Relaxed structures: Rh4Ni5

Films of Rh4Ni5 with (100) faces were cut to different thicknesses. Each has the bulk's composition, and bare surfaces. Indices refer to the conventional cell of the ordered crystal (I4/mmm). On the cubic axes of the simpler crystal in which Ni and Rh aren't told apart, (100) is of the type {110}. The in-plane lattice was held at the bulk's, and all atoms relaxed.

The (100) surface of Rh4Ni5 (I4/mmm), 3.9 Å film, spin-polarized, relaxed in r2SCAN:
9
Lattice="7.7922 0 0 0 3.6233 0 0 0 15.566" pbc="T T F"
Rh 2.553 0 6.54
Rh 5.239 0 6.54
Ni 0 0 6.643
Ni 1.258 1.812 7.783
Ni 3.896 1.812 7.783
Ni 6.534 1.812 7.783
Ni 0 0 8.923
Rh 2.553 0 9.026
Rh 5.239 0 9.026

The (100) surface of Rh4Ni5 (I4/mmm), 3.9 Å film, spin-polarized, relaxed in PBEsol:
9
Lattice="7.7252 0 0 0 3.5977 0 0 0 15.566" pbc="T T F"
Rh 2.541 0 6.557
Rh 5.184 0 6.557
Ni 0 0 6.651
Ni 1.238 1.799 7.783
Ni 3.863 1.799 7.783
Ni 6.487 1.799 7.783
Ni 0 0 8.915
Rh 2.541 0 9.009
Rh 5.184 0 9.009

The (100) surface of Rh4Ni5 (I4/mmm), 7.7 Å film, spin-polarized, relaxed in r2SCAN:
18
Lattice="7.7922 0 0 0 3.6233 0 0 0 19.4286" pbc="T T F"
Rh 2.543 0 6.51
Rh 5.249 0 6.51
Ni 0 0 6.701
Ni 3.896 1.812 7.618
Ni 1.249 1.812 7.745
Ni 6.543 1.812 7.745
Rh 2.603 0 9.042
Rh 5.19 0 9.042
Ni 0 0 9.061
Rh 1.294 1.812 10.387
Ni 3.896 1.812 10.367
Rh 6.499 1.812 10.387
Ni 2.647 0 11.684
Ni 5.145 0 11.684
Ni 0 0 11.81
Ni 3.896 1.812 12.728
Rh 1.353 1.812 12.919
Rh 6.439 1.812 12.919

The (100) surface of Rh4Ni5 (I4/mmm), 7.7 Å film, spin-polarized, relaxed in PBEsol:
18
Lattice="7.7252 0 0 0 3.5977 0 0 0 19.4286" pbc="T T F"
Rh 2.537 0 6.551
Rh 5.188 0 6.551
Ni 0 0 6.707
Ni 3.863 1.799 7.744
Ni 1.243 1.799 7.769
Ni 6.482 1.799 7.769
Rh 2.571 0 9.045
Rh 5.154 0 9.045
Ni 0 0 9.065
Rh 1.292 1.799 10.383
Ni 3.863 1.799 10.363
Rh 6.433 1.799 10.383
Ni 0 0 11.685
Ni 2.62 0 11.659
Ni 5.105 0 11.659
Ni 3.863 1.799 12.722
Rh 1.326 1.799 12.878
Rh 6.399 1.799 12.878

The (100) surface of Rh4Ni5 (I4/mmm), 11.6 Å film, spin-polarized, relaxed in r2SCAN:
27
Lattice="7.7922 0 0 0 3.6233 0 0 0 23.2912" pbc="T T F"
Rh 2.546 0 6.49
Rh 5.246 0 6.49
Ni 0 0 6.678
Ni 3.896 1.812 7.616
Ni 1.257 1.812 7.711
Ni 6.536 1.812 7.711
Ni 0 0 9.037
Rh 2.61 0 9.031
Rh 5.182 0 9.031
Rh 1.306 1.812 10.351
Ni 3.896 1.812 10.398
Rh 6.486 1.812 10.351
Ni 0 0 11.646
Ni 2.639 0 11.646
Ni 5.153 0 11.646
Rh 1.306 1.812 12.94
Ni 3.896 1.812 12.894
Rh 6.486 1.812 12.94
Ni 0 0 14.254
Rh 2.61 0 14.26
Rh 5.182 0 14.26
Ni 1.257 1.812 15.58
Ni 6.536 1.812 15.58
Ni 3.896 1.812 15.675
Ni 0 0 16.613
Rh 2.546 0 16.801
Rh 5.246 0 16.801

The (100) surface of Rh4Ni5 (I4/mmm), 11.6 Å film, spin-polarized, relaxed in PBEsol:
27
Lattice="7.7252 0 0 0 3.5977 0 0 0 23.2912" pbc="T T F"
Rh 2.539 0 6.547
Rh 5.186 0 6.547
Ni 0 0 6.71
Ni 3.863 1.799 7.731
Ni 1.245 1.799 7.76
Ni 6.48 1.799 7.76
Rh 2.578 0 9.05
Rh 5.147 0 9.05
Ni 0 0 9.074
Rh 1.292 1.799 10.37
Ni 3.863 1.799 10.395
Rh 6.433 1.799 10.37
Ni 0 0 11.646
Ni 2.615 0 11.646
Ni 5.11 0 11.646
Rh 1.292 1.799 12.921
Ni 3.863 1.799 12.896
Rh 6.433 1.799 12.921
Ni 0 0 14.217
Rh 2.578 0 14.241
Rh 5.147 0 14.241
Ni 1.245 1.799 15.531
Ni 6.48 1.799 15.531
Ni 3.863 1.799 15.56
Ni 0 0 16.581
Rh 2.539 0 16.744
Rh 5.186 0 16.744

The (100) surface of Rh4Ni5 (I4/mmm), 15.5 Å film, spin-polarized, relaxed in r2SCAN:
36
Lattice="7.7922 0 0 0 3.6233 0 0 0 27.1537" pbc="T T F"
Rh 2.547 0 6.472
Rh 5.245 0 6.472
Ni 0 0 6.657
Ni 3.896 1.812 7.594
Ni 1.254 1.812 7.695
Ni 6.538 1.812 7.695
Ni 0 0 9.022
Rh 2.61 0 9.014
Rh 5.182 0 9.014
Rh 1.305 1.812 10.332
Rh 6.487 1.812 10.332
Ni 3.896 1.812 10.377
Ni 0 0 11.635
Ni 2.637 0 11.619
Ni 5.155 0 11.619
Rh 1.304 1.812 12.926
Ni 3.896 1.812 12.882
Rh 6.488 1.812 12.926
Rh 2.592 0 14.227
Rh 5.2 0 14.227
Ni 0 0 14.272
Ni 1.259 1.812 15.534
Ni 3.896 1.812 15.519
Ni 6.533 1.812 15.534
Ni 0 0 16.777
Rh 2.591 0 16.822
Rh 5.201 0 16.822
Rh 1.286 1.812 18.14
Ni 3.896 1.812 18.131
Rh 6.506 1.812 18.14
Ni 2.642 0 19.459
Ni 5.15 0 19.459
Ni 0 0 19.56
Ni 3.896 1.812 20.496
Rh 1.349 1.812 20.681
Rh 6.443 1.812 20.681

The (100) surface of Rh4Ni5 (I4/mmm), 15.5 Å film, spin-polarized, relaxed in PBEsol:
36
Lattice="7.7252 0 0 0 3.5977 0 0 0 27.1537" pbc="T T F"
Rh 2.539 0 6.548
Rh 5.187 0 6.548
Ni 0 0 6.713
Ni 3.863 1.799 7.728
Ni 1.246 1.799 7.759
Ni 6.48 1.799 7.759
Ni 0 0 9.077
Rh 2.58 0 9.051
Rh 5.145 0 9.051
Rh 1.291 1.799 10.368
Ni 3.863 1.799 10.397
Rh 6.434 1.799 10.368
Ni 0 0 11.644
Ni 2.611 0 11.64
Ni 5.114 0 11.64
Rh 1.286 1.799 12.925
Ni 3.863 1.799 12.904
Rh 6.439 1.799 12.925
Ni 0 0 14.249
Rh 2.577 0 14.229
Rh 5.148 0 14.229
Ni 1.251 1.799 15.514
Ni 3.863 1.799 15.51
Ni 6.474 1.799 15.514
Ni 0 0 16.757
Rh 2.572 0 16.786
Rh 5.153 0 16.786
Rh 1.283 1.799 18.103
Ni 3.863 1.799 18.077
Rh 6.442 1.799 18.103
Ni 0 0 19.425
Ni 2.617 0 19.395
Ni 5.108 0 19.395
Ni 3.863 1.799 20.441
Rh 1.324 1.799 20.606
Rh 6.401 1.799 20.606
